Magnetic moments of TmLa2Mn9Ga6 (P6/mmm)

The starting structure is that of LaCo3Ga2 (Cmmm), with the La on one of its sites replaced by Tm, and Co replaced by Mn.

VASP relaxed the atoms and the lattice in PBE, with PBE PAW potentials (Mn_pv, Ga_d, La, Tm_3), a 520 eV cutoff, Gaussian smearing of 0.1 eV and 4×4×6 k-points along the computed cell's own vectors. The spins are collinear and spin–orbit coupling is left out, so no moment has an orbital part. An atom's moment is the part within a sphere round it, so the atoms' moments needn't add up to the cell's. In a test, such moments on V to Ni lay typically 0.2 to 0.4 μB from measured ordered moments. In a test, a search of spin orders like the one below ended with antiparallel spins for three in four known antiferromagnets, and with parallel ones for seven in eight ferromagnets.

Computing times, on virtual CPUs of a shared server
Method | k-points | Work | Runs | Total CPU time
PBE (VASP) | 4×4×6 | 1 cell of 18 atoms, relaxed | 12 | 12 h
A total includes any relaxation, mostly from another method's geometry, and further runs for band edges, spin states, other properties or references, whose cells and meshes can differ.

The 4f electrons of Tm are frozen in the core, as in Tm³⁺, so no computed moment includes theirs. By Hund's rules the free ion has 7 μB, from spin and orbit together, and a crystal's field can lower that. The PBE formation energy is against the pure elements, each relaxed by the same method, and has no fitted corrections. In a test on known compounds, such values lay typically 0.05 eV per atom from measured enthalpies, and over 0.18 in one case of ten. It doesn't show whether the crystal is stable against other compounds.

The crystal is hexagonal (P6/mmm). Its 18-atom cell in JSON:
{"lattice_angstrom": [[4.6125, -7.9891, 0.0], [4.6125, 7.9891, 0.0], [0.0, 0.0, 4.2011]], "species": ["Mn", "Mn", "Mn", "Mn", "Mn", "Mn", "Mn", "Mn", "Mn", "Ga", "Ga", "Ga", "Ga", "Ga", "Ga", "La", "La", "Tm"], "fractional": [[0.5, 0.5, 0.0], [0.5, 0.0, 0.0], [0.0, 0.5, 0.0], [0.8224, 0.1776, 0.0], [0.8224, 0.6448, 0.0], [0.3552, 0.1776, 0.0], [0.1776, 0.8224, 0.0], [0.6448, 0.8224, 0.0], [0.1776, 0.3552, 0.0], [0.6974, 0.6974, 0.5], [0.3026, 0.0, 0.5], [0.0, 0.3026, 0.5], [0.3026, 0.3026, 0.5], [0.6974, 0.0, 0.5], [0.0, 0.6974, 0.5], [0.6667, 0.3333, 0.5], [0.3333, 0.6667, 0.5], [0.0, 0.0, 0.0]]}

Spin moments in μB, without the 4f electrons of Tm, in the same order of atoms:
PBE: −3.05 −3.05 −3.05 2.66 2.66 2.66 2.66 2.66 2.66 −0.04 −0.04 −0.04 −0.04 −0.04 −0.04 0.04 0.04 −0.10

Net spin moment of the 18-atom cell, without the 4f electrons of Tm: PBE gives 6.93 μB
Formation energy: PBE gives −0.163 eV/atom
Volume: PBE gives 17.20 Å³ per atom

In PBE the state given has antiparallel spins that don't cancel, and no gap or one of under 0.1 eV. Its spins started with sizes of 4 μB on Mn. The crystal was first relaxed from a start with parallel spins, and two other patterns of signs were then tried at that geometry. The lower lay 159 meV per atom of Mn below the first state, so it was relaxed in its turn and is the one given. The first had parallel spins, with a net moment of 21.98 μB for this cell. An order that wasn't tried may lie lower. The relaxation kept the symmetry of the atoms and their starting spins. Any distortions of under 0.02 Å were then averaged out. The crystal started in the space group Cmmm and ended in P6/mmm. That change may belong to this one state at 0 K, and need not be seen in a sample.